Relaxed structures: MgZnO2

Biaxial strain was applied to MgZnO2 in the (0001) plane. Positive strain is tensile. Indices refer to the conventional cell of the ordered crystal (R-3m). On the cubic axes of the simpler crystal in which Mg and Zn aren't told apart, (0001) is of the type {111}. The atoms and the rest of the lattice relaxed, so that the only stress is the imposed one.

MgZnO2 (R-3m), -0.8% biaxial strain in the (0001) plane, relaxed in PBE (VASP):
{"group": "R-3m", "cell": {"a": 3.017, "c": 14.881}, "sites": [["Mg", "3b", 0, 0, 0.5], ["O", "6c", 0, 0, 0.247], ["Zn", "3a", 0, 0, 0]]}

MgZnO2 (R-3m), -1.6% biaxial strain in the (0001) plane, relaxed in PBE (VASP):
{"group": "R-3m", "cell": {"a": 2.993, "c": 14.949}, "sites": [["Mg", "3b", 0, 0, 0.5], ["O", "6c", 0, 0, 0.2469], ["Zn", "3a", 0, 0, 0]]}

MgZnO2 (R-3m), -2.4% biaxial strain in the (0001) plane, relaxed in PBE (VASP):
{"group": "R-3m", "cell": {"a": 2.969, "c": 15.019}, "sites": [["Mg", "3b", 0, 0, 0.5], ["O", "6c", 0, 0, 0.2468], ["Zn", "3a", 0, 0, 0]]}

MgZnO2 (R-3m), -2.4% biaxial strain in the (0001) plane, other dimensions held, relaxed in PBE (VASP):
{"group": "R-3m", "cell": {"a": 2.969, "c": 14.812}, "sites": [["Mg", "3b", 0, 0, 0.5], ["O", "6c", 0, 0, 0.2468], ["Zn", "3a", 0, 0, 0]]}
